Relaxed structures: TiGe2

Films of TiGe2 with (100) faces were cut to different thicknesses. Each has the bulk's composition, and bare surfaces. The in-plane lattice was held at the bulk's, and all atoms relaxed.

The (100) surface of TiGe2 (Fddd), 3.7 Å film, relaxed in PBEsol (Quantum ESPRESSO):
9
Lattice="6.1018 0.0003 0 -0.1459 6.1001 0 0 0 15.4962" pbc="T T F"
Ge 1.923 1.767 6.553
Ge 4.033 4.334 6.553
Ti 0 0 6.748
Ge 4.226 1.203 7.748
Ti -0.073 3.05 7.748
Ge 1.73 4.897 7.748
Ti 2.978 3.05 8.748
Ge 1.258 1.085 8.943
Ge 4.698 5.015 8.943

The (100) surface of TiGe2 (Fddd), 5.0 Å film, relaxed in PBEsol (Quantum ESPRESSO):
12
Lattice="6.1018 0.0003 0 -0.1459 6.1001 0 0 0 16.7442" pbc="T T F"
Ti 0 0 6.732
Ge 1.807 1.808 6.659
Ge 4.149 4.292 6.659
Ge 4.09 1.137 7.579
Ge 1.866 4.964 7.579
Ti -0.073 3.05 7.902
Ti 2.978 3.05 8.842
Ge 1.039 1.136 9.166
Ge 4.917 4.964 9.166
Ti 3.051 0 10.012
Ge 4.858 1.808 10.086
Ge 1.098 4.292 10.086

The (100) surface of TiGe2 (Fddd), 6.2 Å film, relaxed in PBEsol (Quantum ESPRESSO):
15
Lattice="6.1018 0.0003 0 -0.1459 6.1001 0 0 0 17.9923" pbc="T T F"
Ge 1.976 2.143 6.473
Ge 3.98 3.957 6.473
Ti 0 0 6.667
Ge 4.085 1.158 7.602
Ge 1.871 4.942 7.602
Ti -0.073 3.05 7.896
Ge 1.014 1.039 8.996
Ti 2.978 3.05 8.996
Ge 4.942 5.062 8.996
Ti 3.051 0 10.097
Ge 4.896 1.989 10.391
Ge 1.06 4.112 10.391
Ti 0 0 11.325
Ge 2.095 2.027 11.519
Ge 3.861 4.073 11.519
